Relaxed structures: ZrPdAs

In ZrPdAs, one Zr atom in 16 (site 1 of 2) was replaced by Ti, Y or Hf. All runs used one cell of 48 atoms, in which the atoms and the lattice relaxed.

Ti substituting for Zr (site 1 of 2) in ZrPdAs (P63/mmc), 1 in 16, spin-polarized, relaxed in r2SCAN:
{"group": "P-3m1", "cell": {"a": 8.359, "c": 14.16}, "sites": [["As", "2d", "1/3", "2/3", 0.1106], ["As", "2d", "1/3", "2/3", 0.3886], ["As", "6i", 0.166, 0.3321, 0.8927], ["As", "6i", 0.1668, 0.3337, 0.6099], ["Pd", "2d", "1/3", "2/3", 0.6505], ["Pd", "2d", "1/3", "2/3", 0.8501], ["Pd", "6i", 0.1656, 0.3313, 0.3495], ["Pd", "6i", 0.1663, 0.3325, 0.1481], ["Ti", "1a", 0, 0, 0], ["Zr", "1b", 0, 0, 0.5], ["Zr", "2c", 0, 0, 0.2452], ["Zr", "3e", 0, 0.5, 0], ["Zr", "3f", 0, 0.5, 0.5], ["Zr", "6i", 0.0009, 0.5005, 0.2492]]}

Ti substituting for Zr (site 1 of 2) in ZrPdAs (P63/mmc), 1 in 16, spin-polarized, relaxed in PBEsol:
{"group": "P-3m1", "cell": {"a": 8.366, "c": 13.65}, "sites": [["As", "2d", "1/3", "2/3", 0.1137], ["As", "2d", "1/3", "2/3", 0.3859], ["As", "6i", 0.1658, 0.3316, 0.8902], ["As", "6i", 0.1668, 0.3336, 0.6131], ["Pd", "2d", "1/3", "2/3", 0.6474], ["Pd", "2d", "1/3", "2/3", 0.8537], ["Pd", "6i", 0.1658, 0.3316, 0.1434], ["Pd", "6i", 0.166, 0.332, 0.3533], ["Ti", "1a", 0, 0, 0], ["Zr", "1b", 0, 0, 0.5], ["Zr", "2c", 0, 0, 0.2464], ["Zr", "3e", 0, 0.5, 0], ["Zr", "3f", 0, 0.5, 0.5], ["Zr", "6i", 0.0015, 0.5007, 0.2491]]}

Ti substituting for Zr (site 1 of 2) in ZrPdAs (P63/mmc), 1 in 16, spin-polarized, relaxed in r2SCAN+D3(BJ)-ATM:
{"group": "P-3m1", "cell": {"a": 8.346, "c": 14.039}, "sites": [["As", "2d", "1/3", "2/3", 0.1112], ["As", "2d", "1/3", "2/3", 0.3881], ["As", "6i", 0.1661, 0.3321, 0.8925], ["As", "6i", 0.1668, 0.3337, 0.6103], ["Pd", "2d", "1/3", "2/3", 0.65], ["Pd", "2d", "1/3", "2/3", 0.8507], ["Pd", "6i", 0.1656, 0.3312, 0.3501], ["Pd", "6i", 0.1661, 0.3322, 0.1472], ["Ti", "1a", 0, 0, 0], ["Zr", "1b", 0, 0, 0.5], ["Zr", "2c", 0, 0, 0.2451], ["Zr", "3e", 0, 0.5, 0], ["Zr", "3f", 0, 0.5, 0.5], ["Zr", "6i", 0.0011, 0.5006, 0.2491]]}

Y substituting for Zr (site 1 of 2) in ZrPdAs (P63/mmc), 1 in 16, relaxed in r2SCAN:
{"group": "P-3m1", "cell": {"a": 8.353, "c": 14.373}, "sites": [["As", "2d", "1/3", "2/3", 0.1101], ["As", "2d", "1/3", "2/3", 0.392], ["As", "6i", 0.1666, 0.3332, 0.609], ["As", "6i", 0.169, 0.338, 0.8886], ["Pd", "2d", "1/3", "2/3", 0.6477], ["Pd", "2d", "1/3", "2/3", 0.8458], ["Pd", "6i", 0.1668, 0.3337, 0.1541], ["Pd", "6i", 0.1671, 0.3341, 0.3513], ["Y", "1a", 0, 0, 0], ["Zr", "1b", 0, 0, 0.5], ["Zr", "2c", 0, 0, 0.2525], ["Zr", "3e", 0, 0.5, 0], ["Zr", "3f", 0, 0.5, 0.5], ["Zr", "6i", 0.0003, 0.5002, 0.7504]]}

Y substituting for Zr (site 1 of 2) in ZrPdAs (P63/mmc), 1 in 16, relaxed in PBEsol:
{"group": "P-3m1", "cell": {"a": 8.35, "c": 13.918}, "sites": [["As", "2d", "1/3", "2/3", 0.1118], ["As", "2d", "1/3", "2/3", 0.3901], ["As", "6i", 0.1664, 0.3329, 0.6116], ["As", "6i", 0.1684, 0.3369, 0.8859], ["Pd", "2d", "1/3", "2/3", 0.6445], ["Pd", "2d", "1/3", "2/3", 0.8506], ["Pd", "6i", 0.1673, 0.3346, 0.1508], ["Pd", "6i", 0.1674, 0.3348, 0.3541], ["Y", "1a", 0, 0, 0], ["Zr", "1b", 0, 0, 0.5], ["Zr", "2c", 0, 0, 0.2527], ["Zr", "3e", 0, 0.5, 0], ["Zr", "3f", 0, 0.5, 0.5], ["Zr", "6i", 0.0012, 0.5006, 0.7502]]}

Y substituting for Zr (site 1 of 2) in ZrPdAs (P63/mmc), 1 in 16, relaxed in r2SCAN+D3(BJ)-ATM:
{"group": "P-3m1", "cell": {"a": 8.338, "c": 14.265}, "sites": [["As", "2d", "1/3", "2/3", 0.1104], ["As", "2d", "1/3", "2/3", 0.3917], ["As", "6i", 0.1666, 0.3332, 0.6093], ["As", "6i", 0.1689, 0.3378, 0.8883], ["Pd", "2d", "1/3", "2/3", 0.6472], ["Pd", "2d", "1/3", "2/3", 0.8466], ["Pd", "6i", 0.1668, 0.3337, 0.1535], ["Pd", "6i", 0.1671, 0.3342, 0.3518], ["Y", "1a", 0, 0, 0], ["Zr", "1b", 0, 0, 0.5], ["Zr", "2c", 0, 0, 0.2526], ["Zr", "3e", 0, 0.5, 0], ["Zr", "3f", 0, 0.5, 0.5], ["Zr", "6i", 0.0003, 0.5001, 0.7504]]}

Hf substituting for Zr (site 1 of 2) in ZrPdAs (P63/mmc), 1 in 16, relaxed in r2SCAN:
{"group": "P-3m1", "cell": {"a": 8.352, "c": 14.233}, "sites": [["As", "2d", "1/3", "2/3", 0.1106], ["As", "2d", "1/3", "2/3", 0.3897], ["As", "6i", 0.1665, 0.3331, 0.8915], ["As", "6i", 0.1668, 0.3336, 0.6097], ["Hf", "1a", 0, 0, 0], ["Pd", "2d", "1/3", "2/3", 0.6507], ["Pd", "2d", "1/3", "2/3", 0.8493], ["Pd", "6i", 0.1659, 0.3319, 0.1495], ["Pd", "6i", 0.1664, 0.3327, 0.3495], ["Zr", "1b", 0, 0, 0.5], ["Zr", "2c", 0, 0, 0.2498], ["Zr", "3e", 0, 0.5, 0], ["Zr", "3f", 0, 0.5, 0.5], ["Zr", "6i", 0.0006, 0.5003, 0.2496]]}

Hf substituting for Zr (site 1 of 2) in ZrPdAs (P63/mmc), 1 in 16, relaxed in PBEsol:
{"group": "P-3m1", "cell": {"a": 8.364, "c": 13.719}, "sites": [["As", "2d", "1/3", "2/3", 0.1133], ["As", "2d", "1/3", "2/3", 0.3872], ["As", "6i", "1/6", "1/3", 0.8882], ["As", "6i", 0.1667, 0.3334, 0.6129], ["Hf", "1a", 0, 0, 0], ["Pd", "2d", "1/3", "2/3", 0.6465], ["Pd", "2d", "1/3", "2/3", 0.8536], ["Pd", "6i", 0.1661, 0.3322, 0.1454], ["Pd", "6i", 0.1666, 0.3332, 0.3535], ["Zr", "1b", 0, 0, 0.5], ["Zr", "2c", 0, 0, 0.2499], ["Zr", "3e", 0, 0.5, 0], ["Zr", "3f", 0, 0.5, 0.5], ["Zr", "6i", 0.0004, 0.5002, 0.2497]]}

Hf substituting for Zr (site 1 of 2) in ZrPdAs (P63/mmc), 1 in 16, relaxed in r2SCAN+D3(BJ)-ATM:
{"group": "P-3m1", "cell": {"a": 8.341, "c": 14.107}, "sites": [["As", "2d", "1/3", "2/3", 0.1112], ["As", "2d", "1/3", "2/3", 0.3892], ["As", "6i", 0.1666, 0.3332, 0.8911], ["As", "6i", 0.1668, 0.3336, 0.6101], ["Hf", "1a", 0, 0, 0], ["Pd", "2d", "1/3", "2/3", 0.6501], ["Pd", "2d", "1/3", "2/3", 0.85], ["Pd", "6i", 0.1659, 0.3318, 0.1486], ["Pd", "6i", 0.1663, 0.3327, 0.3503], ["Zr", "1b", 0, 0, 0.5], ["Zr", "2c", 0, 0, 0.2498], ["Zr", "3e", 0, 0.5, 0], ["Zr", "3f", 0, 0.5, 0.5], ["Zr", "6i", 0.0009, 0.5004, 0.2496]]}

Hf substituting for Zr (site 1 of 2) in ZrPdAs (P63/mmc), 1 in 16, relaxed in HISS:
{"group": "P-3m1", "cell": {"a": 8.325, "c": 14.005}, "sites": [["As", "2d", "1/3", "2/3", 0.1113], ["As", "2d", "1/3", "2/3", 0.3892], ["As", "6i", 0.1663, 0.3325, 0.8881], ["As", "6i", 0.1663, 0.3326, 0.6128], ["Hf", "1a", 0, 0, 0], ["Pd", "2d", "1/3", "2/3", 0.6458], ["Pd", "2d", "1/3", "2/3", 0.8542], ["Pd", "6i", 0.167, 0.334, 0.1465], ["Pd", "6i", 0.1674, 0.3348, 0.3528], ["Zr", "1b", 0, 0, 0.5], ["Zr", "2c", 0, 0, 0.2499], ["Zr", "3e", 0, 0.5, 0], ["Zr", "3f", 0, 0.5, 0.5], ["Zr", "6i", 0.0016, 0.5008, 0.7504]]}
